Relaxed structures: TiSiC2

One point defect at a time was put into TiSiC2: Si-on-C antisite (next to 3 Si and 1 Ti); C-on-Si antisite; Ti-on-Si antisite. The perfect cell has 36 atoms. Its lattice was held, and the atoms relaxed.

A neutral Si-on-C antisite (next to 3 Si and 1 Ti) in TiSiC2 (P3m1), 36-atom cell, relaxed in PBEsol (GPAW):
{"group": "R3m", "cell": {"a": 9.739, "c": 15.159}, "sites": [["C", "3a", 0, 0, 0.5238], ["C", "3a", 0, 0, 0.8593], ["C", "9b", 0.2184, 0.4367, 0.6758], ["C", "9b", 0.2205, 0.441, 0.0165], ["C", "9b", 0.2221, 0.4442, 0.3469], ["C", "18c", 0.0008, 0.3373, 0.1902], ["Si", "3a", 0, 0, 0.1732], ["Si", "9b", 0.2105, 0.421, 0.8941], ["Si", "9b", 0.2183, 0.4365, 0.5523], ["Si", "9b", 0.2217, 0.1109, 0.5563], ["Ti", "3a", 0, 0, 0.009], ["Ti", "3a", 0, 0, 0.3833], ["Ti", "3a", 0, 0, 0.7183], ["Ti", "18c", 0, 0.3349, 0.386]]}

A neutral Ti-on-Si antisite in TiSiC2 (P3m1), 36-atom cell, relaxed in PBEsol (GPAW):
{"group": "R3m", "cell": {"a": 9.739, "c": 15.159}, "sites": [["C", "3a", 0, 0, 0.2308], ["C", "3a", 0, 0, 0.5673], ["C", "3a", 0, 0, 0.9122], ["C", "9b", 0.0946, 0.5473, 0.7424], ["C", "9b", 0.1102, 0.2205, 0.7499], ["C", "9b", 0.1107, 0.2214, 0.4092], ["C", "18c", 0.0009, 0.3295, 0.5674], ["Si", "3a", 0, 0, 0.4418], ["Si", "3a", 0, 0, 0.7839], ["Si", "18c", 0.0023, 0.3302, 0.4433], ["Ti", "3a", 0, 0, 0.0982], ["Ti", "9b", 0.105, 0.5525, 0.604], ["Ti", "9b", 0.1097, 0.2194, 0.6101], ["Ti", "9b", 0.1108, 0.5554, 0.9351]]}
